Relaxed structures: Sr2TiSnO6

In Sr2TiSnO6, every Ti atom was replaced by Zr, Hf or Pb. Each began in the structure of Sr2TiSnO6, and the atoms and the lattice relaxed within its symmetry.

Sr2ZrSnO6 (Fm-3m), unstable to distortion according to a learned potential, relaxed in PBEsol (GPAW):
{"group": "Fm-3m", "cell": {"a": 8.175}, "sites": [["O", "24e", 0, 0, 0.2489], ["Sn", "4a", 0, 0, 0], ["Sr", "8c", 0.25, 0.25, 0.25], ["Zr", "4b", 0, 0, 0.5]]}

Sr2HfSnO6 (Fm-3m), unstable to distortion according to a learned potential, relaxed in r2SCAN (VASP):
{"group": "Fm-3m", "cell": {"a": 8.17}, "sites": [["Hf", "4b", 0, 0, 0.5], ["O", "24e", 0, 0, 0.2496], ["Sn", "4a", 0, 0, 0], ["Sr", "8c", 0.25, 0.25, 0.25]]}

Sr2PbSnO6 (Fm-3m), unstable to distortion according to a learned potential, relaxed in r2SCAN (VASP):
{"group": "Fm-3m", "cell": {"a": 8.3}, "sites": [["O", "24e", 0, 0, 0.2447], ["Pb", "4b", 0, 0, 0.5], ["Sn", "4a", 0, 0, 0], ["Sr", "8c", 0.25, 0.25, 0.25]]}

Sr2PbSnO6 (Fm-3m), held on the lattice of Sr2TiSnO6, relaxed in r2SCAN (VASP):
{"group": "Fm-3m", "cell": {"a": 7.982}, "sites": [["O", "24e", 0, 0, 0.2452], ["Pb", "4b", 0, 0, 0.5], ["Sn", "4a", 0, 0, 0], ["Sr", "8c", 0.25, 0.25, 0.25]]}

Sr2PbSnO6 (Fm-3m), held on the lattice of Sr2TiSnO6, relaxed in PBEsol (GPAW):
{"group": "Fm-3m", "cell": {"a": 7.955}, "sites": [["O", "24e", 0, 0, 0.2452], ["Pb", "4b", 0, 0, 0.5], ["Sn", "4a", 0, 0, 0], ["Sr", "8c", 0.25, 0.25, 0.25]]}
